Ag2GaAlS4 (Aem2)

Ag2GaAlS4 was built from Ag2GaAlS4 (I-4; itself made from Ag2InAlSe4 by substitution) by rearranging the Al and Ag atoms into a pattern of space group Aem2.

Structure relaxed by PBEsol in our DFT code. Also run on that structure: the hybrid HSE03 (VASP). Relaxed separately: the machine-learned potential PET-MAD-S 1.6.

Computing times, on virtual CPUs of a shared Intel Xeon (Granite Rapids) server
Method | k-points | One run
PBEsol (our DFT code) | 4×4×3 | 2.1 min on 1 CPU
r2SCAN+rVV10 (our DFT code) | 4×4×3 | 83 s on 1 CPU
HSE03 (VASP) | 2×2×2 | not given
PET-MAD-S 1.6 | n/a | under 1 s on 1 CPU
One run is the wall time to compute the 16-atom cell from scratch, at fixed geometry with those k-points, plus any analysis of its bands, orbitals and charges, which differs between methods.

The formation energy's elemental references include the S8 molecule.

The crystal is orthorhombic (Aem2). Its primitive cell in extended XYZ format, in Å:
16
Lattice="-2.7639 2.7639 5.4278 2.7639 -2.7639 5.4278 5.5992 5.5992 0" pbc="T T T"
Al 0.018 2.782 8.029
Al 2.782 0.018 8.029
Ag 2.817 5.581 2.751
Ag 5.581 2.817 2.751
Ag 0.023 0.023 5.423
Ag 2.776 2.776 10.851
S 1.486 1.486 3.919
S 4.299 4.299 9.669
S 1.314 1.314 9.347
S 4.1 4.1 4.241
S -1.379 1.544 6.805
S 4.02 1.414 6.805
S 1.414 4.02 6.805
S 1.544 -1.379 6.805
Ga 5.595 5.595 0.021
Ga 2.804 2.804 5.449

Method | Band gap (eV) | Formation energy (eV/atom) | Volume per atom (Å³) | Bulk modulus (GPa)
PBEsol | 0.41 | −0.590 | 21.00 | 69
HSE03 | 1.30 | n/a | n/a | n/a
PET-MAD-S 1.6 | n/a | −0.727 | 21.62 | 59

In PBEsol the gap is nearly direct in this ordered cell; the valence edge is mainly S p and Ag d.

At 0 K, PBEsol finds no imaginary vibration at the zone centre. In PBEsol another ordering, of space group C2, lies 58 meV/atom lower.